Crystal record: In3BN2As2 (Cm)

This crystal was modelled from Ga3BN2As2 (Cm; itself made from GaN by substitution) by replacing Ga by In.

The geometry is from r2SCAN (our DFT code, 500 eV cutoff) under symmetry constraints. Values from the hybrid HSE06 (our DFT code) and PBEsol (our DFT code) follow a separate relaxation.

Computing times, on virtual CPUs of a shared AMD EPYC server
Method | k-points | One run
r2SCAN (our DFT code) | 11×7×11 | 2.3 min on 2 CPUs
PBEsol (our DFT code) | 11×7×11 | 2.3 min on 1 CPU
r2SCAN (our DFT code, second run) | 11×7×11 | 1.9 min on 2 CPUs
OFR2 (VASP) | 11×7×11 | not given
HSE06 (our DFT code) | 9×6×9 | 94 s on 8 CPUs
One run is the wall time to compute the 8-atom cell from scratch, at fixed geometry with those k-points, plus any analysis of its bands, orbitals and charges, which differs between methods.

HSE06 tends to make a metal's bands too wide and its moments too large, so a GGA is often nearer to measurement. The density of states is a broadened average over interpolated bands, and can be 20% or more from the value at the Fermi level itself.

data_In3BN2As2
_symmetry_space_group_name_H-M 'Cm'
_symmetry_Int_Tables_number 8
_cell_length_a 13.62
_cell_length_b 3.69
_cell_length_c 6.412
_cell_angle_alpha 90
_cell_angle_beta 115.89
_cell_angle_gamma 90
loop_
_atom_site_label
_atom_site_fract_x
_atom_site_fract_y
_atom_site_fract_z
B1 0.2572 0 0.8676
N1 0.2988 0 0.6852
N2 0.5706 0 0.2408
In1 0.0095 0 0.3161
In2 0.7451 0 0.4434
In3 0.4852 0 0.8657
As1 0.0819 0 0.7495
As2 0.8017 0 0.0817

Property | Method and value
Formation energy (eV/atom) | r2SCAN gives −0.016, HSE06 gives 0.083, PBEsol gives 0.074
Volume per atom (Å³) | r2SCAN gives 18.12, HSE06 gives 17.97, PBEsol gives 17.88
Bulk modulus (GPa) | PBEsol gives 90
Density of states at E_F (states/eV per atom) | r2SCAN gives 0.09, HSE06 gives 0.05, PBEsol gives 0.14
Shear modulus (GPa) | PBEsol gives 36
Debye temperature from elasticity (K) | PBEsol gives 306

It has no band gap in r2SCAN. It has none in HSE06 either.

At 0 K, r2SCAN finds no imaginary vibration at the zone centre.